Relaxed structures: Mg2YB6

In Mg2YB6, every Y atom was replaced by Ti or Lu. Each began in the structure of Mg2YB6, and the atoms and the lattice relaxed within its symmetry.

Mg2YB6 (Cmmm), relaxed in PBEsol (GPAW):
{"group": "Cmmm", "cell": {"a": 3.149, "b": 16.165, "c": 3.653}, "sites": [["B", "4j", 0, 0.0592, 0.5], ["B", "4j", 0, 0.2768, 0.5], ["B", "4j", 0, 0.3859, 0.5], ["Mg", "4i", 0, 0.1695, 0], ["Y", "2b", 0, 0.5, 0]]}

Mg2TiB6 (Cmmm), relaxed in PBEsol (GPAW):
{"group": "Cmmm", "cell": {"a": 3.054, "b": 15.855, "c": 3.352}, "sites": [["B", "4j", 0, 0.0544, 0.5], ["B", "4j", 0, 0.2769, 0.5], ["B", "4j", 0, 0.3903, 0.5], ["Mg", "4i", 0, 0.1654, 0], ["Ti", "2b", 0, 0.5, 0]]}

Mg2LuB6 (Cmmm), relaxed in PBEsol (GPAW):
{"group": "Cmmm", "cell": {"a": 3.126, "b": 16.074, "c": 3.576}, "sites": [["B", "4j", 0, 0.0575, 0.5], ["B", "4j", 0, 0.2771, 0.5], ["B", "4j", 0, 0.3868, 0.5], ["Lu", "2b", 0, 0.5, 0], ["Mg", "4i", 0, 0.1684, 0]]}
